Relaxed structures: CoAl7

Biaxial strain was applied to CoAl7 in the (001) plane. Positive strain is tensile. Indices refer to the conventional cell of the ordered crystal (P2/m). On the hexagonal axes of the simpler crystal in which Al and Co aren't told apart, (001) is of the type {0001}. The atoms and the rest of the lattice relaxed, so that the only stress is the imposed one.

CoAl7 (P2/m), -1.5% biaxial strain in the (001) plane, relaxed in PBEsol (VASP):
{"group": "P2/m", "cell": {"a": 4.648, "b": 2.765, "c": 9.097, "beta": 90.44}, "sites": [["Al", "1a", 0, 0, 0], ["Al", "1c", 0, 0, 0.5], ["Al", "1h", 0.5, 0.5, 0.5], ["Al", "2m", 0.3529, 0, 0.7752], ["Al", "2n", 0.1585, 0.5, 0.2449], ["Co", "1e", 0.5, 0.5, 0]]}

CoAl7 (P2/m), +1.5% biaxial strain in the (001) plane, relaxed in PBEsol (VASP):
{"group": "P2/m", "cell": {"a": 4.79, "b": 2.849, "c": 8.824, "beta": 90.1}, "sites": [["Al", "1a", 0, 0, 0], ["Al", "1c", 0, 0, 0.5], ["Al", "1h", 0.5, 0.5, 0.5], ["Al", "2m", 0.3514, 0, 0.7727], ["Al", "2n", 0.1645, 0.5, 0.2439], ["Co", "1e", 0.5, 0.5, 0]]}

CoAl7 (P2/m), +3% biaxial strain in the (001) plane, relaxed in PBEsol (VASP):
{"group": "P2/m", "cell": {"a": 4.86, "b": 2.891, "c": 8.697, "beta": 90.15}, "sites": [["Al", "1a", 0, 0, 0], ["Al", "1c", 0, 0, 0.5], ["Al", "1h", 0.5, 0.5, 0.5], ["Al", "2m", 0.3517, 0, 0.228], ["Al", "2n", 0.1674, 0.5, 0.7569], ["Co", "1e", 0.5, 0.5, 0]]}

CoAl7 (P2/m), +3% biaxial strain in the (001) plane, other dimensions held, relaxed in PBEsol (VASP):
{"group": "P2/m", "cell": {"a": 4.86, "b": 2.891, "c": 8.953, "beta": 90.28}, "sites": [["Al", "1a", 0, 0, 0], ["Al", "1c", 0, 0, 0.5], ["Al", "1h", 0.5, 0.5, 0.5], ["Al", "2m", 0.3527, 0, 0.775], ["Al", "2n", 0.1649, 0.5, 0.2434], ["Co", "1e", 0.5, 0.5, 0]]}
